Relaxed structures: NaPt2

In NaPt2 at 2.5 GPa, every Pt atom was replaced by Zn, Ag or Hg. Each began in the structure of NaPt2, and the atoms and the lattice relaxed at 2.5 GPa within its symmetry.

NaZn2 (Fd-3m), at 2.5 GPa, relaxed in PBEsol (VASP):
{"group": "Fd-3m", "origin": 2, "cell": {"a": 7.425}, "sites": [["Na", "8b", 0.125, 0.125, 0.625], ["Zn", "16c", 0, 0, 0]]}

NaAg2 (Fd-3m), at 2.5 GPa, relaxed in PBEsol (VASP):
{"group": "Fd-3m", "origin": 2, "cell": {"a": 7.746}, "sites": [["Ag", "16c", 0, 0, 0], ["Na", "8b", 0.125, 0.125, 0.625]]}

NaHg2 (Fd-3m), at 2.5 GPa, relaxed in PBEsol (VASP):
{"group": "Fd-3m", "origin": 2, "cell": {"a": 8.271}, "sites": [["Hg", "16c", 0, 0, 0], ["Na", "8b", 0.125, 0.125, 0.625]]}
